Tetragonal YInGeMoS8 from first principles

This crystal was derived from Y2GeMoS8 (I-4m2; itself made from YPO4 by substitution) by replacing 50% of the Y by In in an ordered pattern.

VASP relaxed the cell in PBEsol, with PBE PAW potentials (S, Ge_d, Y_sv, Mo_sv, In_d), a 500 eV cutoff, Gaussian smearing of 0.1 eV. A copy was also relaxed with the machine-learned potential SevenNet-0.

Computing times, on virtual CPUs of a shared server
Method | k-points | One run
PBEsol (VASP) | 5×5×5 | 2.4 min on 2 CPUs
SevenNet-0 | n/a | under 1 s on 1 CPU
One run is the wall time to compute the 12-atom cell from scratch, at fixed geometry with those k-points, plus any analysis of its bands, orbitals and charges, which differs between methods.

A machine-learned potential finds that this structure, once disturbed, distorts and gains at least 45 meV per atom. The density of states is a broadened average over interpolated bands, and can be 20% or more from the value at the Fermi level itself. The orbitals' densities at the program's own Fermi level add up to more than the PBEsol density of states. Two such values in three are over 10% too low, and some by half. The formation energy's elemental references include the S8 molecule.

data_YInGeMoS8
_symmetry_space_group_name_H-M 'I-4m2'
_symmetry_Int_Tables_number 119
_cell_length_a 8.658
_cell_length_b 8.658
_cell_length_c 7.646
_cell_angle_alpha 90
_cell_angle_beta 90
_cell_angle_gamma 90
loop_
_atom_site_label
_atom_site_fract_x
_atom_site_fract_y
_atom_site_fract_z
S1 0 0.1945 0.3215
S2 0.3129 0 0.0465
Ge1 0.5 0 0.25
In1 0 0 0
Y1 0 0.5 0.25
Mo1 0 0 0.5

At 0 K, SevenNet-0 finds it unstable, with imaginary vibration at the zone centre (down to 61i cm⁻¹).

Property | PBEsol | SevenNet-0
Formation energy (eV/atom) | −0.579 | −0.571
Volume per atom (Å³) | 23.88 | 25.18
Density of states within 0.4 eV of E_F (states/eV per atom) | 0.26 | n/a

It has no band gap in PBEsol, and the states at the Fermi level are mainly S p.